Crystal record: AgCuAl2 (Pmmm)

AgCuAl2 was derived from AgCuIn2 (P2/m; itself made from Ag by substitution) by replacing In by Al.

Method
PBEsol: plane-wave DFT, gave the structure

Computing times, on virtual CPUs of a shared Intel Xeon (Granite Rapids) server
Method | k-points | One run
PBEsol | 12×9×12 | 66 s on 1 CPU
One run is the wall time to compute the 4-atom cell from scratch, at fixed geometry with those k-points, plus any analysis of its bands, orbitals and charges, which differs between methods.

The cell's proportions changed by 22% as it relaxed. The density of states is a broadened average over interpolated bands, and can be 20% or more from the value at the Fermi level itself. The Fermi velocity is from interpolated bands, which at times puts it 10 to 20% too low.

Properties
Property | PBEsol
Formation energy (eV/atom) | −0.092
Volume per atom (Å³) | 14.64
Density of states at E_F (states/eV per atom) | 0.25
Highest phonon at Γ (cm⁻¹) | 284
Mean Fermi velocity (10⁵ m/s) | 11.0

It has no band gap in PBEsol. The machine-learned potential SevenNet-0 has no result, as it relaxes the parent to another structure.

Stability
At 0 K, PBEsol finds no imaginary vibration at the zone centre.

Structure
The crystal is orthorhombic (Pmmm). Its primitive cell in POSCAR format:
AgCuAl2
1.0
2.7317 0 -0.463
0 3.1684 0
-1.617 0 7.0398
Cu Ag Al
1 1 2
Direct
0.5 0.5 0
0 0.5 0.5
0.7752 0 0.7752
0.2248 0 0.2248